Ta2Se4S (Cm)

This crystal was derived from Ta2S5 (C2/m; itself made from V2O5 by substitution) by replacing 80% of the S by Se in an ordered pattern.

How was it computed?
VASP relaxed the cell in PBE+D3(BJ), with PBE PAW potentials (S, Se, Ta_pv), a 450 eV cutoff, Gaussian smearing of 0.1 eV.

Computing times, on virtual CPUs of a shared server
Method | k-points | One run
PBE+D3(BJ) (VASP) | 11×7×11 | 2.9 min on 4 CPUs
One run is the wall time to compute the 7-atom cell from scratch, at fixed geometry with those k-points, plus any analysis of its bands, orbitals and charges, which differs between methods.

The density of states is a broadened average over interpolated bands, and can be 20% or more from the value at the Fermi level itself. The formation energy's elemental references include the S8 molecule.

Where are the atoms?
The crystal is monoclinic, Cm (No. 8), with a = 15.938 Å, b = 3.455 Å, c = 5.808 Å, β = 106.8°. Its sites are Se 2a (0.9979, 0, 0.488), 2a (0.4116, 0, 0.929), 2a (0.7113, 0, 0.732), 2a (0.2877, 0, 0.264); S 2a (0.5950, 0, 0.095); Ta 2a (0.8568, 0, 0.603), 2a (0.1397, 0, 0.389).

What does the calculation predict?
Property | PBE+D3(BJ)
Formation energy (eV/atom) | −0.642
Volume per atom (Å³) | 21.87
Density of states within 0.4 eV of E_F (states/eV per atom) | 0.37

It has no band gap in PBE+D3(BJ), and the states at the Fermi level are mainly Ta d and Se p.